Computed properties of Mg4ZnS2Se3 (Imm2)

Mg4ZnS2Se3 was built from Cd4ZnS2Se3 (Imm2; itself made from CdSe by substitution) by replacing Cd by Mg.

Method
The geometry is from r2SCAN (our DFT code, 500 eV cutoff) under symmetry constraints. Single-point runs followed with the hybrid HSE06 (VASP). Values from PBEsol (our DFT code) follow a separate relaxation.

Computing times, on virtual CPUs of a shared AMD EPYC server
Method | k-points | One run
r2SCAN (our DFT code) | 7×7×7 | 3.6 min on 1 CPU
PBEsol (our DFT code) | 7×7×7 | 2.4 min on 1 CPU
TASK (GPAW) | 7×7×7 | not given
PBE0 (VASP) | 3×3×3 | not given
HSE06 (VASP) | 3×3×3 | not given
One run is the wall time to compute the 10-atom cell from scratch, at fixed geometry with those k-points, plus any analysis of its bands, orbitals and charges, which differs between methods.

The formation energy's elemental references include the S8 molecule.

Structure
The crystal is orthorhombic (Imm2). Its primitive cell in extended XYZ format, in Å:
10
Lattice="-4.0842 0 0 0 0 -5.7709 2.0421 -10.2169 -2.8855" pbc="T T T"
S 0 -1.931 -4.344
S -2.042 -8.286 -7.229
Zn 0 0 -5.698
Se 0 -6.14 -4.368
Se -2.042 -4.077 -1.483
Se -2.042 0 -1.33
Mg -2.042 -6.255 -2.847
Mg 0 -3.962 -5.732
Mg -2.042 -1.989 -2.962
Mg 0 -8.228 -5.847

Zn has 2 S at 2.36 and 2 Se at 2.48 Å.

Stability
At 0 K, r2SCAN finds no imaginary vibration at the zone centre.

Properties
Property | r2SCAN | HSE06 | PBEsol
Band gap (eV) | 3.19 | 3.61 | 2.43
Formation energy (eV/atom) | −1.404 | n/a | −1.171
Volume per atom (Å³) | 24.08 | n/a | 23.89
Harmonic-mean electron mass (m_e) | 0.223 | n/a | n/a
Harmonic-mean hole mass (m_e) | 0.61 | n/a | n/a

In r2SCAN the gap is direct; the valence edge is mainly Se p. TASK in the program GPAW disagrees on the band gap, giving 4.63 eV.